Relaxed structures: NiPtO3

In NiPtO3, one O atom in 24 was replaced by F, S or Cl. All runs used one cell of 40 atoms, in which the atoms and the lattice relaxed.

NiPtO3 (R-3), spin-polarized, not the ground state, relaxed in HSE06:
{"group": "R-3", "cell": {"a": 5.137, "c": 13.782}, "sites": [["Ni", "6c", 0, 0, 0.1416], ["O", "18f", 0.0081, 0.6993, 0.2524], ["Pt", "6c", 0, 0, 0.3422]]}

F substituting for O in NiPtO3 (R-3), 1 in 24, spin-polarized, not the ground state, relaxed in PBEsol:
40
Lattice="-0.0112 5.8958 4.5227 -5.1191 -2.9643 4.5567 5.1742 -3.0088 4.5895" pbc="T T T"
Ni -0.001 -0.007 1.898
O 0.831 -1.356 3.401
O -1.54 -0.025 3.383
O 0.732 1.358 3.36
Pt -2.545 -1.468 4.37
Pt 2.577 -1.519 4.433
Pt -0.007 2.957 4.382
Pt 0.031 0.015 4.653
O 1.832 -2.896 5.737
O -3.29 -2.826 5.686
O 4.133 -1.521 5.726
O -3.352 -0.16 5.689
O 1.777 -0.152 5.685
O -0.766 1.591 5.67
O 1.563 2.954 5.671
O -0.812 4.286 5.656
F -0.719 -1.463 5.919
Ni 2.569 1.445 6.49
Ni -2.571 1.466 6.474
Ni 0.091 -3.114 6.627
Ni 0.019 2.914 7.142
Ni -2.6 -1.531 7.171
Ni 2.616 -1.54 7.192
O -4.12 1.453 7.939
O -1.771 2.812 7.932
O 0.759 -4.388 7.981
O -1.543 -3.013 7.99
O 0.839 -1.677 8.029
O -1.754 0.079 7.96
O 3.397 0.082 7.967
O 1.017 1.407 7.963
O 3.33 2.777 7.958
Pt 0.024 -0.065 8.971
Pt -2.545 1.454 9.224
Pt 0.032 -3.026 9.303
Pt 2.587 1.414 9.25
O -0.793 1.282 10.236
O -0.732 -1.414 10.276
O 1.589 -0.044 10.26
Ni -0.004 -0.09 11.723

F substituting for O in NiPtO3 (R-3), 1 in 24, spin-polarized, not the ground state, relaxed in HSE06:
40
Lattice="-0.0025 5.9154 4.5805 -5.1421 -2.9722 4.6024 5.1967 -3.0061 4.6417" pbc="T T T"
Ni -0.002 -0.011 1.914
O 0.719 1.357 3.447
O 0.857 -1.35 3.495
O -1.515 -0.046 3.459
Pt -2.562 -1.497 4.413
Pt 2.599 -1.511 4.508
Pt -0.005 2.964 4.46
Pt 0.053 0.02 4.7
O -3.3 -2.863 5.709
O -3.39 -0.174 5.701
O 1.792 -0.14 5.709
O -0.744 1.583 5.699
O 1.568 2.984 5.703
O -0.827 4.287 5.684
O 1.861 -2.898 5.757
O 4.157 -1.49 5.754
F -0.696 -1.38 5.985
Ni -2.583 1.463 6.532
Ni 2.595 1.467 6.565
Ni 0.088 -3.093 6.67
Ni -2.604 -1.532 7.247
Ni 0.029 2.923 7.237
Ni 2.639 -1.541 7.291
O -1.787 2.8 8.042
O 0.709 -4.348 8.083
O -1.558 -3.016 8.126
O -1.74 0.083 8.088
O 3.436 0.099 8.105
O -4.137 1.429 8.069
O 1.034 1.4 8.097
O 3.337 2.805 8.097
O 0.829 -1.654 8.16
Pt 0.029 -0.05 9.099
Pt 2.604 1.43 9.337
Pt -2.555 1.453 9.301
Pt 0.028 -3.015 9.377
O 1.598 -0.01 10.338
O -0.811 1.304 10.299
O -0.708 -1.404 10.367
Ni 0.007 -0.085 11.867

S substituting for O in NiPtO3 (R-3), 1 in 24, spin-polarized, not the ground state, relaxed in r2SCAN:
40
Lattice="-0.0159 5.9636 4.5617 -5.1918 -3.0189 4.6279 5.197 -3.04 4.6198" pbc="T T T"
Ni -0.023 0.01 1.93
O -1.565 -0.033 3.448
O 0.736 1.441 3.364
O 0.838 -1.347 3.451
Pt -2.623 -1.531 4.443
Pt -0.014 3.003 4.43
Pt 2.587 -1.543 4.494
Pt 0.05 0.05 4.697
O -3.411 -2.897 5.727
O 4.158 -1.513 5.75
O -3.432 -0.16 5.707
O 1.807 -0.139 5.716
O -0.768 1.629 5.706
O 1.565 3.001 5.71
O -0.832 4.326 5.715
O 1.877 -2.96 5.792
S -0.922 -1.538 5.874
Ni -2.608 1.47 6.534
Ni 2.589 1.475 6.548
Ni 0.123 -3.239 6.634
Ni -0.009 2.957 7.223
Ni 2.621 -1.56 7.271
Ni -2.646 -1.528 7.321
O 3.408 0.09 8.044
O -1.852 2.806 8.022
O 0.733 -4.446 8.088
O -1.637 -3.101 8.139
O 0.814 -1.697 8.124
O -1.797 0.1 8.102
O -4.185 1.433 8.05
O 0.996 1.411 8.07
O 3.336 2.8 8.058
Pt -0.004 -0.078 9.081
Pt -2.616 1.449 9.328
Pt 2.591 1.418 9.328
Pt -0.021 -3.068 9.367
O 1.58 -0.049 10.339
O -0.848 1.231 10.343
O -0.767 -1.447 10.362
Ni -0.041 -0.13 11.857

S substituting for O in NiPtO3 (R-3), 1 in 24, spin-polarized, not the ground state, relaxed in PBEsol:
40
Lattice="-0.0145 5.9344 4.5268 -5.1647 -3.003 4.5896 5.1737 -3.0248 4.5855" pbc="T T T"
Ni -0.024 0.009 1.92
O 0.742 1.428 3.325
O 0.828 -1.35 3.418
O -1.555 -0.026 3.409
Pt -2.605 -1.52 4.401
Pt -0.012 2.987 4.388
Pt 2.574 -1.536 4.453
Pt 0.048 0.048 4.674
O -3.398 -2.881 5.701
O 4.141 -1.512 5.719
O -3.407 -0.15 5.675
O 1.802 -0.137 5.692
O -0.768 1.626 5.68
O 1.558 2.98 5.682
O -0.821 4.309 5.686
O 1.864 -2.942 5.758
S -0.921 -1.54 5.852
Ni -2.593 1.465 6.484
Ni 2.578 1.468 6.496
Ni 0.114 -3.215 6.574
Ni 2.613 -1.551 7.215
Ni -2.62 -1.523 7.249
Ni -0.006 2.941 7.166
O -1.834 2.793 7.948
O 0.732 -4.426 8.009
O 0.823 -1.685 8.048
O -1.786 0.099 8.019
O 3.391 0.086 7.97
O -4.165 1.434 7.97
O 0.997 1.41 7.99
O 3.325 2.785 7.981
O -1.624 -3.084 8.061
Pt 0.001 -0.076 8.999
Pt -0.015 -3.051 9.301
Pt -2.603 1.444 9.262
Pt 2.582 1.41 9.264
O -0.765 -1.435 10.294
O 1.578 -0.055 10.273
O -0.841 1.228 10.271
Ni -0.038 -0.125 11.762

S substituting for O in NiPtO3 (R-3), 1 in 24, spin-polarized, not the ground state, relaxed in HSE06:
40
Lattice="-0.0145 5.9476 4.5899 -5.1798 -3.014 4.6593 5.1812 -3.0315 4.6494" pbc="T T T"
Ni -0.023 0.011 1.936
O 0.722 1.442 3.413
O 0.844 -1.34 3.504
O -1.565 -0.051 3.502
Pt -2.622 -1.532 4.488
Pt 2.58 -1.535 4.537
Pt -0.013 2.995 4.472
Pt 0.047 0.05 4.714
O -3.393 -2.902 5.735
O -3.437 -0.169 5.715
O 1.79 -0.138 5.722
O -0.754 1.618 5.716
O 1.562 3.007 5.717
O -0.84 4.311 5.724
O 1.883 -2.955 5.803
O 4.15 -1.492 5.76
S -0.924 -1.525 5.904
Ni -2.601 1.463 6.567
Ni 2.583 1.474 6.585
Ni 0.136 -3.252 6.675
Ni 2.612 -1.558 7.325
Ni -0.01 2.948 7.276
Ni -2.646 -1.526 7.39
O 3.409 0.095 8.121
O -4.174 1.412 8.127
O 0.991 1.394 8.15
O -1.859 2.802 8.1
O 3.316 2.802 8.135
O 0.738 -4.43 8.161
O -1.637 -3.105 8.216
O 0.793 -1.686 8.195
O -1.78 0.1 8.178
Pt -0.005 -0.079 9.153
Pt -0.025 -3.06 9.409
Pt -2.609 1.441 9.372
Pt 2.583 1.416 9.372
O -0.755 -1.453 10.402
O 1.576 -0.036 10.378
O -0.858 1.222 10.384
Ni -0.044 -0.136 11.939

Cl substituting for O in NiPtO3 (R-3), 1 in 24, spin-polarized, not the ground state, relaxed in r2SCAN:
40
Lattice="-0.0281 5.9348 4.5514 -5.18 -3.0188 4.6505 5.2287 -3.0788 4.6658" pbc="T T T"
Ni -0.02 -0.004 1.892
O 0.709 1.416 3.349
O 0.863 -1.369 3.447
O -1.543 -0.048 3.418
Pt -2.582 -1.521 4.439
Pt -0.023 2.99 4.423
Pt 2.595 -1.57 4.519
Pt 0.06 0.049 4.653
O -3.419 -0.182 5.743
O 1.809 -0.141 5.701
O -0.779 1.607 5.69
O 1.557 2.974 5.709
O -0.85 4.3 5.693
O 1.884 -2.992 5.831
O -3.367 -2.886 5.757
O 4.155 -1.563 5.792
Cl -0.743 -1.487 6.07
Ni 2.591 1.442 6.564
Ni -2.617 1.46 6.55
Ni 0.167 -3.328 6.748
Ni 0.005 2.901 7.223
Ni -2.674 -1.582 7.319
Ni 2.658 -1.617 7.318
O -1.817 2.765 8.032
O -1.79 0.039 8.141
O 3.431 0.04 8.077
O -4.177 1.418 8.071
O 1.003 1.354 8.099
O 3.329 2.74 8.079
O 0.709 -4.515 8.169
O -1.602 -3.127 8.188
O 0.884 -1.761 8.242
Pt 0.014 -0.132 9.135
Pt -2.598 1.423 9.346
Pt 2.6 1.361 9.357
Pt 0.011 -3.123 9.455
O -0.735 -1.49 10.434
O 1.598 -0.091 10.394
O -0.847 1.195 10.37
Ni -0.036 -0.205 11.919

Cl substituting for O in NiPtO3 (R-3), 1 in 24, spin-polarized, not the ground state, relaxed in PBEsol:
40
Lattice="-0.0324 5.9171 4.5131 -5.1735 -3.0126 4.6199 5.1794 -3.0533 4.6" pbc="T T T"
Ni -0.031 -0.003 1.89
O 0.711 1.408 3.332
O 0.831 -1.366 3.404
O -1.583 -0.043 3.402
Pt -2.621 -1.519 4.427
Pt -0.033 2.981 4.383
Pt 2.572 -1.554 4.456
Pt 0.04 0.047 4.636
O -3.396 -2.891 5.737
O 4.134 -1.539 5.735
O -3.418 -0.169 5.726
O 1.785 -0.142 5.671
O -0.793 1.609 5.673
O 1.546 2.963 5.672
O -0.847 4.294 5.669
O 1.858 -2.958 5.772
Cl -0.86 -1.57 5.908
Ni 2.563 1.446 6.491
Ni -2.613 1.457 6.498
Ni 0.156 -3.289 6.656
Ni 2.61 -1.587 7.231
Ni -0.023 2.906 7.162
Ni -2.673 -1.576 7.3
O -1.81 0.051 8.04
O 3.376 0.051 7.975
O -4.188 1.413 7.992
O 0.97 1.374 8
O 3.312 2.747 7.977
O -1.85 2.772 7.961
O 0.762 -4.485 8.083
O -1.621 -3.114 8.089
O 0.825 -1.73 8.088
Pt -0.016 -0.113 9.023
Pt -2.618 1.415 9.28
Pt 2.563 1.375 9.265
Pt -0.021 -3.087 9.356
O -0.785 -1.472 10.323
O 1.565 -0.087 10.29
O -0.856 1.194 10.297
Ni -0.055 -0.184 11.792

Cl substituting for O in NiPtO3 (R-3), 1 in 24, spin-polarized, not the ground state, relaxed in HSE06:
40
Lattice="-0.0243 5.9151 4.5717 -5.1697 -3.0164 4.6768 5.2252 -3.0758 4.7002" pbc="T T T"
Ni -0.021 -0.003 1.89
O 0.697 1.402 3.397
O 0.878 -1.365 3.503
O -1.528 -0.069 3.464
Pt -2.582 -1.533 4.47
Pt -0.021 2.975 4.459
Pt 2.599 -1.563 4.562
Pt 0.068 0.044 4.67
O -3.43 -0.197 5.747
O 1.804 -0.134 5.698
O -0.761 1.588 5.693
O 1.555 2.977 5.715
O -0.857 4.281 5.69
O 1.898 -2.988 5.84
O -3.347 -2.897 5.769
O 4.155 -1.544 5.807
Cl -0.713 -1.461 6.118
Ni -2.615 1.449 6.572
Ni 2.594 1.441 6.596
Ni 0.186 -3.339 6.779
Ni 0.012 2.883 7.273
Ni -2.67 -1.593 7.367
Ni 2.667 -1.628 7.379
O -4.166 1.386 8.14
O -1.818 2.741 8.091
O 0.693 -4.5 8.236
O -1.769 0.022 8.214
O 3.446 0.033 8.154
O 1.008 1.328 8.175
O 3.32 2.732 8.151
O -1.597 -3.129 8.263
O 0.879 -1.756 8.317
Pt 0.02 -0.139 9.204
Pt -2.588 1.404 9.38
Pt 2.604 1.351 9.396
Pt 0.015 -3.119 9.495
O 1.603 -0.084 10.428
O -0.851 1.188 10.395
O -0.713 -1.497 10.477
Ni -0.027 -0.228 12
